Crystal record: TiMoS3Se (Cm)

This crystal was built from HfZrS3Se (Cm; itself made from HfS2 by substitution) by replacing Hf by Ti, then replacing Zr by Mo.

r2SCAN+rVV10: meta-GGA DFT (our DFT code), gave the structure
HSE06: hybrid DFT (our DFT code), at the r2SCAN+rVV10 geometry
rVV10: plane-wave DFT (our DFT code), relaxed for itself

Computing times, on virtual CPUs of a shared AMD EPYC server
Method | k-points | One run
r2SCAN+rVV10 (our DFT code) | 10×6×10 | 1.7 min on 1 CPU
r2SCAN+rVV10 (VASP) | 10×6×10 | not given
rVV10 (our DFT code) | 10×6×10 | 75 s on 1 CPU
r2SCAN (our DFT code) | 10×6×10 | 92 s on 1 CPU
MN15-L (VASP) | 10×6×10 | not given
HSE03 (our DFT code) | 6×4×6 | 81 s on 2 CPUs
HSE06 (our DFT code) | 10×6×10 | 92 s on 8 CPUs
One run is the wall time to compute the 6-atom cell from scratch, at fixed geometry with those k-points, plus any analysis of its bands, orbitals and charges, which differs between methods.

A machine-learned potential finds that this structure, once disturbed, distorts and gains at least 26 meV per atom. The formation energy's elemental references include the S8 molecule. HSE06 tends to make a metal's bands too wide and its moments too large, so a GGA is often nearer to measurement. The density of states is a broadened average over interpolated bands, and can be 20% or more from the value at the Fermi level itself.

{"space_group": "Cm (No. 8)", "abc_angstrom": [13.241, 3.319, 5.774], "angles": [90, 115.43, 90], "sites": [["S", "2a", 0.625, 0, 0.29], ["S", "2a", 0.3783, 0, 0.7102], ["S", "2a", 0.1255, 0, 0.7864], ["Se", "2a", 0.8649, 0, 0.1993], ["Mo", "2a", 0.0021, 0, 0.002], ["Ti", "2a", 0.5042, 0, 0.5121]]}

Property | Method and value
Formation energy (eV/atom) | r2SCAN+rVV10 gives −1.080, rVV10 gives −0.964
Volume per atom (Å³) | r2SCAN+rVV10 gives 19.10, rVV10 gives 19.58
Density of states at E_F (states/eV per atom) | r2SCAN+rVV10 gives 0.54, HSE06 gives 0.43, rVV10 gives 0.62

It has no band gap in r2SCAN+rVV10. It has none in HSE06 either. The tight-binding model GFN1-xTB has no result, as it relaxes the crystal to another structure.